Computed properties of ScIn2YN4 (P3m1)

This crystal was built from ScIn2GaN4 (P3m1; itself made from In3GaN4 by substitution) by replacing Ga by Y.

PBEsol: plane-wave DFT (VASP), gave the structure
G0W0@PBEsol: many-body GW (VASP), at the PBEsol geometry
PET-MAD-S 1.6: machine-learned potential, relaxed for itself

Computing times, on virtual CPUs of a shared server
Method | k-points | One run
PBEsol (VASP) | 8×8×2 | not given
r2SCAN (VASP) | 8×8×2 | not given
PBEsol0 (PySCF) | 5×5×1 | 3.4 h on 1 CPU
G0W0@PBEsol (VASP) | 4×4×1 | not given
PET-MAD-S 1.6 | n/a | under 1 s on 1 CPU
One run is the wall time to compute the 8-atom cell from scratch, at fixed geometry with those k-points, plus any analysis of its bands, orbitals and charges, which differs between methods.

The G0W0@PBEsol gap is rough, as its k-mesh is coarse.

data_ScIn2YN4
_symmetry_space_group_name_H-M 'P3m1'
_symmetry_Int_Tables_number 156
_cell_length_a 3.645
_cell_length_b 3.645
_cell_length_c 10.792
_cell_angle_alpha 90
_cell_angle_beta 90
_cell_angle_gamma 120
loop_
_atom_site_label
_atom_site_fract_x
_atom_site_fract_y
_atom_site_fract_z
N1 0 0 0.0539
N2 0 0 0.542
N3 0.3333 0.6667 0.3235
N4 0.3333 0.6667 0.7956
Sc1 0.3333 0.6667 0.5129
Y1 0 0 0.2683
In1 0 0 0.7451
In2 0.3333 0.6667 0.9996

At 0 K, PBEsol finds no imaginary vibration at the zone centre.

Property | PBEsol | G0W0@PBEsol | PET-MAD-S 1.6
Band gap (eV) | 0.78 | 1.29 | n/a
Formation energy (eV/atom) | −0.868 | n/a | −0.984
Volume per atom (Å³) | 15.53 | n/a | 15.78
Bulk modulus (GPa) | 118 | n/a | 115
Harmonic-mean electron mass (m_e) | 0.154 | n/a | n/a

In PBEsol the gap is nearly direct; the valence edge is mainly N p. The hybrid PBEsol0 in the program PySCF disagrees on the band gap, giving 2.33 eV.